Relaxed structures: TiTa2Al9

Biaxial strain was applied to TiTa2Al9 in the (001) plane. Positive strain is tensile. Indices refer to the conventional cell of the ordered crystal (Fmmm). On the tetragonal axes of the simpler crystal in which Ti and Ta aren't told apart, (001) is of the type {110}. The atoms and the rest of the lattice relaxed, so that the only stress is the imposed one.

TiTa2Al9 (Fmmm), +0.5% biaxial strain in the (001) plane, relaxed in PBEsol:
{"group": "Fmmm", "cell": {"a": 5.433, "b": 8.575, "c": 16.191}, "sites": [["Al", "4a", 0, 0, 0], ["Al", "8f", 0.25, 0.25, 0.25], ["Al", "8i", 0, 0, 0.335], ["Al", "16j", 0.25, 0.25, 0.0831], ["Ta", "8i", 0, 0, 0.1671], ["Ti", "4b", 0, 0, 0.5]]}

TiTa2Al9 (Fmmm), +1% biaxial strain in the (001) plane, relaxed in PBEsol:
{"group": "Fmmm", "cell": {"a": 5.46, "b": 8.617, "c": 16.172}, "sites": [["Al", "4a", 0, 0, 0], ["Al", "8f", 0.25, 0.25, 0.25], ["Al", "8i", 0, 0, 0.335], ["Al", "16j", 0.25, 0.25, 0.0831], ["Ta", "8i", 0, 0, 0.1671], ["Ti", "4b", 0, 0, 0.5]]}

TiTa2Al9 (Fmmm), +1.5% biaxial strain in the (001) plane, relaxed in PBEsol:
{"group": "Fmmm", "cell": {"a": 5.487, "b": 8.66, "c": 16.153}, "sites": [["Al", "4a", 0, 0, 0], ["Al", "8f", 0.25, 0.25, 0.25], ["Al", "8i", 0, 0, 0.335], ["Al", "16j", 0.25, 0.25, 0.0831], ["Ta", "8i", 0, 0, 0.1671], ["Ti", "4b", 0, 0, 0.5]]}

TiTa2Al9 (Fmmm), +1.5% biaxial strain in the (001) plane, other dimensions held, relaxed in PBEsol:
{"group": "Fmmm", "cell": {"a": 5.487, "b": 8.66, "c": 16.212}, "sites": [["Al", "4a", 0, 0, 0], ["Al", "8f", 0.25, 0.25, 0.25], ["Al", "8i", 0, 0, 0.335], ["Al", "16j", 0.25, 0.25, 0.0831], ["Ta", "8i", 0, 0, 0.1671], ["Ti", "4b", 0, 0, 0.5]]}
